Relaxed structures: ZrTiGe2O8

One point defect at a time was put into ZrTiGe2O8: O vacancy (site 1 of 8); O vacancy (site 7 of 8); Ge vacancy (5-fold site). The perfect cell has 36 atoms. Its lattice was held, and the atoms relaxed.

ZrTiGe2O8 (Cm), relaxed in PBEsol:
{"group": "Cm", "cell": {"a": 11.977, "b": 3.805, "c": 6.632, "beta": 106.07}, "sites": [["Ge", "2a", 0.1927, 0, 0.2699], ["Ge", "2a", 0.3995, 0.5, 0.3032], ["O", "2a", 0.065, 0, 0.3719], ["O", "2a", 0.1305, 0.5, 0.7054], ["O", "2a", 0.1326, 0, 0.9935], ["O", "2a", 0.2348, 0.5, 0.3298], ["O", "2a", 0.2594, 0, 0.6505], ["O", "2a", 0.3561, 0, 0.3027], ["O", "2a", 0.3757, 0.5, 0.027], ["O", "2a", 0.4421, 0.5, 0.6011], ["Ti", "2a", 0.1038, 0, 0.7115], ["Zr", "2a", 0.3078, 0.5, 0.7335]]}

A neutral O vacancy (site 1 of 8) in ZrTiGe2O8 (Cm), 36-atom cell, relaxed in PBEsol:
35
Lattice="-1.8553 -3.8054 6.367 4.1331 1.9027 6.3855 -5.9884 5.7081 -0.0184" pbc="T T T"
O -2.19 1.906 1.891
O -3.794 3.828 2.124
O -0.005 0.044 2.508
O -1.899 -0.026 4.006
O -1.949 3.841 4.014
O -3.984 1.898 4.226
O -4.046 5.74 4.344
Ge -0.037 -0.003 4.445
O -5.496 3.848 4.408
O 0.411 1.916 4.462
Ge -0.094 3.809 4.495
Ge -3.642 -0.011 4.638
Ge 2.291 1.901 4.728
Ge -3.637 3.824 4.717
O -6.291 1.907 6.002
O -0.304 0.034 6.214
O -0.34 3.768 6.288
O -3.429 -0.013 6.408
O 2.537 1.916 6.482
O -3.371 3.807 6.475
Zr -6.054 1.896 7.868
Zr -0.068 0.008 8.081
Ti -3.644 -0.001 8.196
O -3.965 1.903 8.222
Zr -0.095 3.808 8.176
O 2.044 -0.009 8.302
Ti 2.363 1.908 8.271
Ti -3.691 3.803 8.268
O 0.37 -1.921 8.441
O 0.36 1.899 8.665
O -1.918 -0.033 8.915
O -3.901 3.79 10.335
Ge -1.971 3.79 10.583
O 0.087 -0.026 10.672
O -1.404 1.843 10.82

A neutral O vacancy (site 1 of 8) in ZrTiGe2O8 (Cm), 36-atom cell, relaxed in r2SCAN:
35
Lattice="-1.8653 -3.8034 6.4293 4.0762 1.9017 6.4249 -5.9415 5.705 0.0044" pbc="T T T"
O -2.187 1.909 1.931
O -3.8 3.829 2.097
O -0.009 0.049 2.558
O -1.918 -0.031 4.05
O -1.959 3.839 4.076
O -3.967 1.883 4.305
Ge -0.041 -0.001 4.477
O 0.401 1.915 4.51
O -5.448 3.848 4.455
Ge -0.094 3.805 4.527
O -4.018 5.742 4.483
Ge -3.622 -0.01 4.742
Ge 2.273 1.905 4.799
Ge -3.613 3.83 4.821
O -6.259 1.912 6.033
O -0.348 0.011 6.231
O -0.351 3.779 6.308
O -3.412 -0.007 6.499
O 2.541 1.932 6.544
O -3.352 3.784 6.569
Zr -6.066 1.898 7.905
Zr -0.124 0.003 8.101
Zr -0.165 3.806 8.203
Ti -3.66 -0.003 8.292
O -3.979 1.899 8.319
Ti 2.304 1.913 8.336
O 1.991 -0.01 8.355
Ti -3.695 3.798 8.376
O 0.312 -1.924 8.484
O 0.302 1.897 8.644
O -1.937 -0.039 9.024
O -3.916 3.792 10.439
Ge -1.968 3.787 10.668
O 0.056 -0.023 10.817
O -1.423 1.841 10.905

A neutral O vacancy (site 7 of 8) in ZrTiGe2O8 (Cm), 36-atom cell, relaxed in PBEsol:
35
Lattice="-1.8553 -3.8054 6.367 4.1331 1.9027 6.3855 -5.9884 5.7081 -0.0184" pbc="T T T"
O -2.229 1.914 1.939
O -3.854 3.739 2.167
O -0.108 -0.17 2.616
O -2.036 0.075 3.974
O -1.762 3.748 4.073
O 0.634 1.871 4.248
O -4.678 1.172 4.272
Ge 0.047 3.573 4.333
Ge -0.209 -0.282 4.464
O -4.168 5.443 4.514
Ge -6.309 2.039 4.556
Ge -3.601 -0.111 4.794
Ge 2.287 1.445 4.851
O -6.264 3.735 4.998
Ge -3.293 3.523 5.113
O 0.097 4.117 6.003
O -0.438 0.396 6.072
O -6.597 1.341 6.152
O -3.341 -0.103 6.507
O 2.577 1.966 6.475
O -2.465 3.8 6.844
Zr -0.136 0.039 7.92
Zr -0.406 3.862 7.856
Zr -6.174 1.819 7.956
O 0.301 -1.935 8.076
O 1.906 -0.005 8.202
O -4.093 1.884 8.177
O 0.258 2.006 8.223
Ti -3.74 -0.027 8.276
Ti 2.206 2.016 8.266
Ti -3.701 3.834 8.272
O -1.934 0.042 8.833
O -2.051 4.092 9.138
O -4.029 3.642 10.332
O -0.033 0.296 10.414

A neutral O vacancy (site 7 of 8) in ZrTiGe2O8 (Cm), 36-atom cell, relaxed in r2SCAN:
35
Lattice="-1.8653 -3.8034 6.4293 4.0762 1.9017 6.4249 -5.9415 5.705 0.0044" pbc="T T T"
O -2.255 1.935 2.028
O -3.838 3.788 2.171
O -0.091 -0.145 2.688
O -2.042 0.086 4.046
O -1.694 3.954 4.1
O 0.683 1.851 4.307
O -4.715 1.139 4.413
Ge 0.062 3.538 4.357
Ge -0.227 -0.318 4.521
O -4.131 5.39 4.715
Ge -3.597 -0.099 4.87
Ge 2.281 1.395 4.974
O -6.255 3.691 4.99
Ge -3.219 3.569 5.115
O -0.449 0.379 6.11
O 0.102 3.982 6.054
O -6.637 1.318 6.206
O -3.335 -0.154 6.574
O 2.541 1.98 6.578
O -2.514 3.94 6.865
Zr -0.427 3.897 7.902
O 0.286 -1.914 8.015
Zr -0.179 0.063 7.978
Zr -6.185 1.853 7.984
O -4.069 1.9 8.199
Ti -3.727 0.002 8.345
O 1.857 0.027 8.335
O 0.191 2.029 8.301
Ti -3.694 3.86 8.312
Ti 2.149 2.04 8.377
O -1.943 -0.184 8.889
O -2.072 4.005 9.219
O -0.111 0.36 10.475
O -4.075 3.617 10.45
Ge -2.247 3.889 11.023

A neutral Ge vacancy (5-fold site) in ZrTiGe2O8 (Cm), 36-atom cell, spin-polarized, relaxed in PBEsol:
35
Lattice="-1.8553 -3.8054 6.367 4.1331 1.9027 6.3855 -5.9884 5.7081 -0.0184" pbc="T T T"
O -2.11 1.895 1.739
Ti -1.779 0.063 1.995
O -3.756 3.779 2.099
O -0.036 0.164 2.652
O -1.947 3.842 3.925
O -1.939 -0.108 4.081
O -4.125 5.543 4.188
O -4.052 1.941 4.263
O 0.007 1.9 4.407
Ge -0.083 3.844 4.373
Ge -0.068 -0.031 4.532
Ge -5.985 1.909 4.541
O -5.613 3.787 4.542
Ge -3.7 -0.074 4.588
Ge -3.63 3.816 4.63
O -0.307 3.662 6.126
O -0.269 0.143 6.273
O -6.307 1.914 6.281
O -3.492 0.037 6.352
O -3.343 3.801 6.369
O 2.543 1.565 6.647
Zr -0.063 3.796 8.005
Ti -3.647 0.028 8.127
Ti -3.616 3.796 8.124
Zr -0.012 0.028 8.165
Zr -6.044 1.933 8.173
O -3.933 1.906 8.24
O 2.103 0.034 8.26
O 0.461 -1.871 8.413
O 0.37 1.959 8.723
O -1.924 -0.055 8.84
O -1.887 3.825 8.864
O -3.532 3.864 10.231
O -0.038 0.096 10.537
O -1.498 1.962 10.861
